NiSeS (R-3m)

The starting structure is a calculated one from the Alexandria database (agm005612446).

Our DFT code relaxed the cell in r2SCAN+D3(BJ), with our DFT code's soft PAW datasets, plane waves to 500 eV, Gaussian smearing of 0.1 eV. That geometry also served for the hybrid HSE06+D3(BJ) (our DFT code). A copy was also relaxed with rVV10 (our DFT code).

Computing times, on virtual CPUs of a shared Intel Xeon server
Method | k-points | One run
r2SCAN+D3(BJ) (our DFT code) | 12×12×12 | 2 min on 1 CPU
r2SCAN+D3(BJ) (VASP) | 12×12×12 | not given
rVV10 (our DFT code) | 12×12×12 | 2.2 min on 1 CPU
r2SCAN+rVV10 (our DFT code) | 12×12×12 | 79 s on 1 CPU
OFR2 (VASP) | 12×12×12 | not given
HSE06+D3(BJ) (our DFT code) | 11×11×11 | 2 min on 16 CPUs
PBEsol+DMFT (w2dynamics) | 12×12×12 | not given
One run is the wall time to compute the 6-atom cell from scratch, at fixed geometry with those k-points, plus any analysis of its bands, orbitals and charges, which differs between methods. DMFT's k-points and times are for primitive cells, which can have fewer atoms, and one run covers its bands and all the iterations of its loop.

The properties listed below are for a state with no moment on Ni. The formation energy's elemental references include the S8 molecule. HSE06+D3(BJ) tends to make a metal's bands too wide and its moments too large, so a GGA is often nearer to measurement. The density of states is a broadened average over interpolated bands, and can be 20% or more from the value at the Fermi level itself.

The crystal is trigonal (R-3m). Its primitive cell in POSCAR format:
NiSeS
1.0
1.7401 3.014 0
-1.7401 3.014 0
0 -2.0093 9.7022
S Ni Se
2 2 2
Direct
0.4615 0.4615 0.3846
0.5385 0.5385 0.6154
0.0899 0.0899 0.2697
0.9101 0.9101 0.7303
0.2874 0.2874 0.8621
0.7126 0.7126 0.1379

Property | Method and value
Formation energy (eV/atom) | r2SCAN+D3(BJ) gives −0.360, rVV10 gives −0.308
Volume per atom (Å³) | r2SCAN+D3(BJ) gives 16.96, rVV10 gives 17.88
Bulk modulus (GPa) | rVV10 gives 65
Density of states at E_F (states/eV per atom) | r2SCAN+D3(BJ) gives 0.44, HSE06+D3(BJ) gives 0.36, rVV10 gives 0.49
Shear modulus (GPa) | rVV10 gives 21
Highest phonon at Γ (cm⁻¹) | rVV10 gives 277

It has no band gap in r2SCAN+D3(BJ), and the states at the Fermi level are mainly Ni d and Se p. It has none in HSE06+D3(BJ) either. Dynamical mean-field theory (PBEsol+DMFT in w2dynamics; U = 8.5 eV and J = 0.93 eV on Ni d; a static U of 3 eV on S p and 3 eV on Se p) describes the paramagnet at 600 K. Such results depend on U and J, and some true Mott insulators stay metals. The paramagnet is a Fermi liquid. It has a mass enhancement of 1.2 and no large unscreened d moment.

A sample of this composition has been made, with a cell that fits Pa-3 (quoted by Matsuura et al., 2000).

At 0 K, rVV10 finds no imaginary vibration at the zone centre.